Relaxed structures: GdCuMnGe2

Biaxial strain was applied to GdCuMnGe2 in the (100) plane. Positive strain is tensile. The atoms and the rest of the lattice relaxed, so that the only stress is the imposed one.

GdCuMnGe2 (I-4m2), spin-polarized, relaxed in HISS:
{"group": "I-4m2", "cell": {"a": 4.112, "c": 10.75}, "sites": [["Cu", "2d", 0, 0.5, 0.75], ["Gd", "2a", 0, 0, 0], ["Ge", "4e", 0, 0, 0.3855], ["Mn", "2c", 0, 0.5, 0.25]]}

GdCuMnGe2 (I-4m2), -1.2% biaxial strain in the (100) plane, spin-polarized, relaxed in PBEsol:
{"group": "Imm2", "cell": {"a": 3.959, "b": 4.047, "c": 10.352}, "sites": [["Cu", "2b", 0, 0.5, 0.252], ["Gd", "2a", 0, 0, 0.9999], ["Ge", "2a", 0, 0, 0.3801], ["Ge", "2a", 0, 0, 0.6201], ["Mn", "2b", 0, 0.5, 0.7479]]}

GdCuMnGe2 (I-4m2), -1.2% biaxial strain in the (100) plane, spin-polarized, relaxed in r2SCAN:
{"group": "Imm2", "cell": {"a": 4.024, "b": 4.105, "c": 10.499}, "sites": [["Cu", "2b", 0, 0.5, 0.2514], ["Gd", "2a", 0, 0, 0.9995], ["Ge", "2a", 0, 0, 0.382], ["Ge", "2a", 0, 0, 0.6185], ["Mn", "2b", 0, 0.5, 0.7486]]}

GdCuMnGe2 (I-4m2), -2.4% biaxial strain in the (100) plane, spin-polarized, relaxed in PBEsol:
{"group": "Imm2", "cell": {"a": 3.911, "b": 4.087, "c": 10.226}, "sites": [["Cu", "2b", 0, 0.5, 0.2541], ["Gd", "2a", 0, 0, 0.9998], ["Ge", "2a", 0, 0, 0.3799], ["Ge", "2a", 0, 0, 0.6205], ["Mn", "2b", 0, 0.5, 0.7457]]}

GdCuMnGe2 (I-4m2), -2.4% biaxial strain in the (100) plane, spin-polarized, relaxed in r2SCAN:
{"group": "Imm2", "cell": {"a": 3.975, "b": 4.139, "c": 10.372}, "sites": [["Cu", "2a", 0, 0, 0.2529], ["Gd", "2b", 0, 0.5, 0.999], ["Ge", "2b", 0, 0.5, 0.382], ["Ge", "2b", 0, 0.5, 0.6191], ["Mn", "2a", 0, 0, 0.747]]}

GdCuMnGe2 (I-4m2), -3.6% biaxial strain in the (100) plane, spin-polarized, relaxed in PBEsol:
{"group": "Imm2", "cell": {"a": 3.863, "b": 4.129, "c": 10.1}, "sites": [["Cu", "2b", 0, 0.5, 0.2562], ["Gd", "2a", 0, 0, 0.9997], ["Ge", "2a", 0, 0, 0.3796], ["Ge", "2a", 0, 0, 0.621], ["Mn", "2b", 0, 0.5, 0.7434]]}

GdCuMnGe2 (I-4m2), -3.6% biaxial strain in the (100) plane, spin-polarized, relaxed in r2SCAN:
{"group": "Imm2", "cell": {"a": 3.926, "b": 4.175, "c": 10.244}, "sites": [["Cu", "2a", 0, 0, 0.2545], ["Gd", "2b", 0, 0.5, 0.9984], ["Ge", "2b", 0, 0.5, 0.3819], ["Ge", "2b", 0, 0.5, 0.6198], ["Mn", "2a", 0, 0, 0.7453]]}

GdCuMnGe2 (I-4m2), -3.6% biaxial strain in the (100) plane, spin-polarized, relaxed in HISS:
{"group": "Imm2", "cell": {"a": 3.964, "b": 4.199, "c": 10.366}, "sites": [["Cu", "2a", 0, 0, 0.2539], ["Gd", "2b", 0, 0.5, 0.9977], ["Ge", "2b", 0, 0.5, 0.3853], ["Ge", "2b", 0, 0.5, 0.6171], ["Mn", "2a", 0, 0, 0.746]]}

GdCuMnGe2 (I-4m2), -3.6% biaxial strain in the (100) plane, spin-polarized, relaxed in HSE06:
{"group": "Imm2", "cell": {"a": 3.965, "b": 4.204, "c": 10.353}, "sites": [["Cu", "2b", 0, 0.5, 0.2542], ["Gd", "2a", 0, 0, 0.9979], ["Ge", "2a", 0, 0, 0.3842], ["Ge", "2a", 0, 0, 0.618], ["Mn", "2b", 0, 0.5, 0.7457]]}

GdCuMnGe2 (I-4m2), -3.6% biaxial strain in the (100) plane, other dimensions held, spin-polarized, relaxed in PBEsol:
{"group": "Imm2", "cell": {"a": 3.863, "b": 4.007, "c": 10.1}, "sites": [["Cu", "2b", 0, 0.5, 0.2536], ["Gd", "2a", 0, 0, 0.9999], ["Ge", "2a", 0, 0, 0.3805], ["Ge", "2a", 0, 0, 0.6198], ["Mn", "2b", 0, 0.5, 0.7462]]}

GdCuMnGe2 (I-4m2), -3.6% biaxial strain in the (100) plane, other dimensions held, spin-polarized, relaxed in r2SCAN:
{"group": "Imm2", "cell": {"a": 3.926, "b": 4.073, "c": 10.244}, "sites": [["Cu", "2b", 0, 0.5, 0.2529], ["Gd", "2a", 0, 0, 0.9991], ["Ge", "2a", 0, 0, 0.3822], ["Ge", "2a", 0, 0, 0.6187], ["Mn", "2b", 0, 0.5, 0.7471]]}
